Relaxed structures: In2Ge2O7

In In2Ge2O7, one In atom in 8 was replaced by P, Sc or Re. All runs used one cell of 44 atoms, in which the atoms and the lattice relaxed.

In2Ge2O7 (Fd-3m), relaxed in SG4 (VASP):
{"group": "Fd-3m", "origin": 2, "cell": {"a": 9.76}, "sites": [["Ge", "16d", 0, 0, 0.5], ["In", "16c", 0, 0, 0], ["O", "8a", 0.125, 0.125, 0.125], ["O", "48f", 0.0794, 0.375, 0.875]]}

In2Ge2O7 (Fd-3m), relaxed in r2SCAN+D3(BJ) (our DFT code):
{"group": "Fd-3m", "origin": 2, "cell": {"a": 9.715}, "sites": [["Ge", "16d", 0, 0, 0.5], ["In", "16c", 0, 0, 0], ["O", "8a", 0.125, 0.125, 0.125], ["O", "48f", 0.0787, 0.375, 0.875]]}

P substituting for In in In2Ge2O7 (Fd-3m), 1 in 8, relaxed in r2SCAN (our DFT code):
44
Lattice="0.0873 -4.8979 -4.9379 0.0126 -4.8471 4.887 -9.7812 0.0999 0.0746" pbc="T T T"
In -6.052 -5.815 -3.627
Ge -8.529 -3.527 -3.578
O 0.073 -4.89 -2.905
O -0.354 -7.33 -2.368
O -7.258 -7.147 -2.429
O -2.29 -5.492 -2.428
O -7.307 -4.277 -2.373
O -2.253 -2.375 -2.358
O -9.2 -2.337 -2.292
O -4.973 -4.932 -1.937
Ge -3.647 -6.039 -1.403
In -1.305 -3.841 -1.303
In -3.596 -1.278 -1.263
In -8.518 -5.98 -1.174
Ge -6.036 -3.547 -1.186
Ge -8.477 -1.11 -1.075
O -2.702 -7.599 -0.583
O -7.159 -2.244 -0.317
O -4.652 -9.495 -0.163
O -4.666 -2.876 -0.125
O -1.923 -0.177 -0.066
O -7.626 -9.544 0.036
O -4.854 -6.987 -0.016
O -2.878 -5.028 -0.032
O 0.04 -4.868 0.009
O -0.101 -7.768 0.098
O -6.815 -4.73 0.061
O -9.598 -1.848 0.213
O -7.426 -7.083 0.502
O -2.259 -2.596 0.492
P -3.76 -8.16 0.562
Ge -3.578 -3.682 1.162
In -8.528 -3.465 1.24
Ge -1.189 -1.27 1.242
Ge -6.163 -6.001 1.286
In -1.017 -6.059 1.409
O -4.839 -4.835 1.905
O -4.479 -2.38 2.341
O -2.389 -4.436 2.42
O -5.424 -7.138 2.503
O -7.308 -5.154 2.507
O -9.682 -4.744 3.037
In -6.086 -3.62 3.443
Ge -1.193 -3.738 3.71

P substituting for In in In2Ge2O7 (Fd-3m), 1 in 8, relaxed in PBEsol (our DFT code):
44
Lattice="0.0715 -4.909 -4.9449 0.0113 -4.8565 4.8924 -9.7935 0.0828 0.0603" pbc="T T T"
In -6.059 -5.865 -3.641
O 0.055 -4.896 -2.908
O -0.362 -7.345 -2.385
O -7.283 -7.184 -2.446
O -2.311 -5.494 -2.432
O -7.331 -4.317 -2.386
O -2.294 -2.396 -2.405
O -9.237 -2.359 -2.316
O -4.987 -4.949 -1.953
Ge -3.664 -6.062 -1.394
In -1.316 -3.839 -1.312
In -3.606 -1.28 -1.269
In -8.542 -6.01 -1.191
Ge -6.054 -3.572 -1.199
Ge -8.492 -1.132 -1.094
O -2.708 -7.611 -0.582
O -7.184 -2.274 -0.328
O -4.681 -9.529 -0.16
O -4.695 -2.87 -0.119
O -1.95 -0.158 -0.058
O -7.641 -9.588 0.02
O -4.851 -7 -0.007
O -2.879 -5.03 -0.033
O 0.03 -4.871 0.005
O -0.103 -7.766 0.087
O -6.838 -4.756 0.055
O -9.626 -1.875 0.188
O -7.428 -7.126 0.47
O -2.279 -2.588 0.466
P -3.757 -8.196 0.585
Ge -3.593 -3.689 1.162
In -8.54 -3.489 1.224
Ge -1.196 -1.269 1.241
Ge -8.536 -8.41 1.291
Ge -6.168 -6.032 1.274
In -1.029 -6.06 1.409
O -4.847 -4.858 1.923
O -4.496 -2.395 2.35
O -2.391 -4.448 2.417
O -5.415 -7.186 2.484
O -7.323 -5.184 2.496
O -9.698 -4.767 3.018
In -6.11 -3.646 3.464
Ge -1.195 -3.735 3.712

P substituting for In in In2Ge2O7 (Fd-3m), 1 in 8, relaxed in r2SCAN+D3(BJ) (our DFT code):
44
Lattice="0.08 -4.8824 -4.9214 0.0128 -4.8363 4.8753 -9.7526 0.0927 0.0671" pbc="T T T"
In -6.023 -5.821 -3.621
O -9.681 -4.785 -2.835
O -0.357 -7.312 -2.366
O -7.241 -7.135 -2.429
O -2.285 -5.472 -2.413
O -7.284 -4.275 -2.378
O -2.257 -2.367 -2.359
O -9.181 -2.342 -2.299
O -4.955 -4.916 -1.93
Ge -3.637 -6.022 -1.387
In -1.295 -3.816 -1.299
In -3.592 -1.271 -1.26
In -8.494 -5.966 -1.181
Ge -6.024 -3.544 -1.187
Ge -8.458 -1.119 -1.085
O -2.692 -7.573 -0.57
O -7.149 -2.251 -0.326
O -4.647 -9.472 -0.154
O -4.669 -2.859 -0.111
O -1.923 -0.171 -0.063
O -7.609 -9.531 0.027
O -4.836 -6.963 -0.005
O -2.87 -5.012 -0.022
O 0.037 -4.854 0.006
O -0.101 -7.744 0.095
O -6.799 -4.728 0.054
O -9.582 -1.857 0.195
O -7.395 -7.082 0.486
O -2.262 -2.584 0.487
P -3.747 -8.143 0.575
Ge -3.575 -3.668 1.166
In -8.507 -3.466 1.232
Ge -1.187 -1.266 1.237
Ge -8.492 -8.363 1.295
Ge -6.143 -5.992 1.277
In -1.028 -6.04 1.393
O -4.832 -4.821 1.906
O -4.466 -2.377 2.346
O -2.387 -4.421 2.417
O -5.406 -7.125 2.497
O -7.294 -5.152 2.49
O -9.66 -4.743 3.017
In -6.085 -3.619 3.452
Ge -1.189 -3.727 3.699

Sc substituting for In in In2Ge2O7 (Fd-3m), 1 in 8, relaxed in r2SCAN (our DFT code):
{"group": "P2/m", "cell": {"a": 6.897, "b": 6.854, "c": 9.725, "beta": 90.49}, "sites": [["Ge", "1a", 0, 0, 0], ["Ge", "1d", 0.5, 0, 0], ["Ge", "1f", 0, 0.5, 0.5], ["Ge", "1h", 0.5, 0.5, 0.5], ["Ge", "4o", 0.2514, 0.2495, 0.2508], ["In", "1b", 0, 0.5, 0], ["In", "1c", 0, 0, 0.5], ["In", "1e", 0.5, 0.5, 0], ["In", "4o", 0.2489, 0.2493, 0.7496], ["O", "2m", 0.2493, 0, 0.921], ["O", "2m", 0.2531, 0, 0.6231], ["O", "2m", 0.257, 0, 0.3298], ["O", "2n", 0.2486, 0.5, 0.8754], ["O", "2n", 0.2503, 0.5, 0.5802], ["O", "2n", 0.2507, 0.5, 0.1731], ["O", "4o", 0.0463, 0.2949, 0.3751], ["O", "4o", 0.0483, 0.2034, 0.1249], ["O", "4o", 0.4519, 0.2932, 0.3782], ["O", "4o", 0.4551, 0.2045, 0.1255], ["Sc", "1g", 0.5, 0, 0.5]]}

Sc substituting for In in In2Ge2O7 (Fd-3m), 1 in 8, relaxed in PBEsol (our DFT code):
{"group": "P2/m", "cell": {"a": 6.916, "b": 6.864, "c": 9.746, "beta": 90.59}, "sites": [["Ge", "1a", 0, 0, 0], ["Ge", "1d", 0.5, 0, 0], ["Ge", "1f", 0, 0.5, 0.5], ["Ge", "1h", 0.5, 0.5, 0.5], ["Ge", "4o", 0.2516, 0.2494, 0.2509], ["In", "1b", 0, 0.5, 0], ["In", "1c", 0, 0, 0.5], ["In", "1e", 0.5, 0.5, 0], ["In", "4o", 0.2487, 0.2491, 0.7496], ["O", "2m", 0.2492, 0, 0.92], ["O", "2m", 0.2538, 0, 0.6227], ["O", "2m", 0.2586, 0, 0.3309], ["O", "2n", 0.2483, 0.5, 0.8755], ["O", "2n", 0.2504, 0.5, 0.5815], ["O", "2n", 0.2508, 0.5, 0.1725], ["O", "4o", 0.0455, 0.2936, 0.3751], ["O", "4o", 0.0477, 0.2043, 0.1249], ["O", "4o", 0.4523, 0.2915, 0.3789], ["O", "4o", 0.4563, 0.2056, 0.1257], ["Sc", "1g", 0.5, 0, 0.5]]}

Sc substituting for In in In2Ge2O7 (Fd-3m), 1 in 8, relaxed in SG4 (VASP):
{"group": "P2/m", "cell": {"a": 6.914, "b": 6.865, "c": 9.745, "beta": 90.57}, "sites": [["Ge", "1a", 0, 0, 0], ["Ge", "1d", 0.5, 0, 0], ["Ge", "1f", 0, 0.5, 0.5], ["Ge", "1h", 0.5, 0.5, 0.5], ["Ge", "4o", 0.2516, 0.2495, 0.2509], ["In", "1b", 0, 0.5, 0], ["In", "1c", 0, 0, 0.5], ["In", "1e", 0.5, 0.5, 0], ["In", "4o", 0.2487, 0.2491, 0.7496], ["O", "2m", 0.2492, 0, 0.9202], ["O", "2m", 0.2538, 0, 0.6227], ["O", "2m", 0.2583, 0, 0.3306], ["O", "2n", 0.2484, 0.5, 0.8755], ["O", "2n", 0.2504, 0.5, 0.5812], ["O", "2n", 0.2507, 0.5, 0.1726], ["O", "4o", 0.0457, 0.2939, 0.3751], ["O", "4o", 0.0478, 0.2041, 0.1249], ["O", "4o", 0.4521, 0.2919, 0.3788], ["O", "4o", 0.4561, 0.2054, 0.1256], ["Sc", "1g", 0.5, 0, 0.5]]}

Sc substituting for In in In2Ge2O7 (Fd-3m), 1 in 8, relaxed in r2SCAN+D3(BJ) (our DFT code):
{"group": "P2/m", "cell": {"a": 6.879, "b": 6.839, "c": 9.701, "beta": 90.46}, "sites": [["Ge", "1a", 0, 0, 0], ["Ge", "1d", 0.5, 0, 0], ["Ge", "1f", 0, 0.5, 0.5], ["Ge", "1h", 0.5, 0.5, 0.5], ["Ge", "4o", 0.2513, 0.2495, 0.2508], ["In", "1b", 0, 0.5, 0], ["In", "1c", 0, 0, 0.5], ["In", "1e", 0.5, 0.5, 0], ["In", "4o", 0.2491, 0.2493, 0.7496], ["O", "2m", 0.2494, 0, 0.9209], ["O", "2m", 0.2531, 0, 0.6231], ["O", "2m", 0.2569, 0, 0.33], ["O", "2n", 0.2487, 0.5, 0.8754], ["O", "2n", 0.2503, 0.5, 0.5802], ["O", "2n", 0.2507, 0.5, 0.173], ["O", "4o", 0.0463, 0.2949, 0.3751], ["O", "4o", 0.0482, 0.2035, 0.1249], ["O", "4o", 0.4521, 0.2931, 0.3781], ["O", "4o", 0.4551, 0.2045, 0.1255], ["Sc", "1g", 0.5, 0, 0.5]]}

Re substituting for In in In2Ge2O7 (Fd-3m), 1 in 8, spin-polarized, relaxed in r2SCAN (our DFT code):
{"group": "P2/m", "cell": {"a": 6.91, "b": 6.825, "c": 9.716, "beta": 90.81}, "sites": [["Ge", "1a", 0, 0, 0], ["Ge", "1d", 0.5, 0, 0], ["Ge", "1f", 0, 0.5, 0.5], ["Ge", "1h", 0.5, 0.5, 0.5], ["Ge", "4o", 0.2534, 0.2486, 0.2524], ["In", "1b", 0, 0.5, 0], ["In", "1c", 0, 0, 0.5], ["In", "1e", 0.5, 0.5, 0], ["In", "4o", 0.2484, 0.2482, 0.7493], ["O", "2m", 0.248, 0, 0.9196], ["O", "2m", 0.2525, 0, 0.6229], ["O", "2m", 0.2602, 0, 0.3405], ["O", "2n", 0.247, 0.5, 0.8762], ["O", "2n", 0.2507, 0.5, 0.5759], ["O", "2n", 0.2588, 0.5, 0.1787], ["O", "4o", 0.0473, 0.2964, 0.3741], ["O", "4o", 0.0527, 0.2034, 0.1247], ["O", "4o", 0.4532, 0.2033, 0.1251], ["O", "4o", 0.463, 0.2839, 0.3783], ["Re", "1g", 0.5, 0, 0.5]]}

Re substituting for In in In2Ge2O7 (Fd-3m), 1 in 8, spin-polarized, relaxed in PBEsol (our DFT code):
{"group": "P2/m", "cell": {"a": 6.934, "b": 6.828, "c": 9.739, "beta": 90.99}, "sites": [["Ge", "1a", 0, 0, 0], ["Ge", "1d", 0.5, 0, 0], ["Ge", "1f", 0, 0.5, 0.5], ["Ge", "1h", 0.5, 0.5, 0.5], ["Ge", "4o", 0.2542, 0.2482, 0.2529], ["In", "1b", 0, 0.5, 0], ["In", "1c", 0, 0, 0.5], ["In", "1e", 0.5, 0.5, 0], ["In", "4o", 0.2477, 0.2477, 0.7494], ["O", "2m", 0.2474, 0, 0.9181], ["O", "2m", 0.2568, 0, 0.6207], ["O", "2m", 0.2629, 0, 0.3438], ["O", "2n", 0.2464, 0.5, 0.8768], ["O", "2n", 0.251, 0.5, 0.576], ["O", "2n", 0.261, 0.5, 0.1798], ["O", "4o", 0.0461, 0.2952, 0.3738], ["O", "4o", 0.0533, 0.2044, 0.1245], ["O", "4o", 0.4538, 0.2042, 0.125], ["O", "4o", 0.4655, 0.2793, 0.3796], ["Re", "1g", 0.5, 0, 0.5]]}

Re substituting for In in In2Ge2O7 (Fd-3m), 1 in 8, spin-polarized, relaxed in r2SCAN+D3(BJ) (our DFT code):
{"group": "P2/m", "cell": {"a": 6.893, "b": 6.809, "c": 9.693, "beta": 90.81}, "sites": [["Ge", "1a", 0, 0, 0], ["Ge", "1d", 0.5, 0, 0], ["Ge", "1f", 0, 0.5, 0.5], ["Ge", "1h", 0.5, 0.5, 0.5], ["Ge", "4o", 0.2534, 0.2486, 0.2524], ["In", "1b", 0, 0.5, 0], ["In", "1c", 0, 0, 0.5], ["In", "1e", 0.5, 0.5, 0], ["In", "4o", 0.2483, 0.2482, 0.7494], ["O", "2m", 0.248, 0, 0.9196], ["O", "2m", 0.2524, 0, 0.6229], ["O", "2m", 0.2601, 0, 0.3404], ["O", "2n", 0.247, 0.5, 0.8762], ["O", "2n", 0.2507, 0.5, 0.576], ["O", "2n", 0.2587, 0.5, 0.1785], ["O", "4o", 0.0473, 0.2963, 0.3741], ["O", "4o", 0.0525, 0.2034, 0.1248], ["O", "4o", 0.4533, 0.2034, 0.1251], ["O", "4o", 0.4631, 0.284, 0.3783], ["Re", "1g", 0.5, 0, 0.5]]}
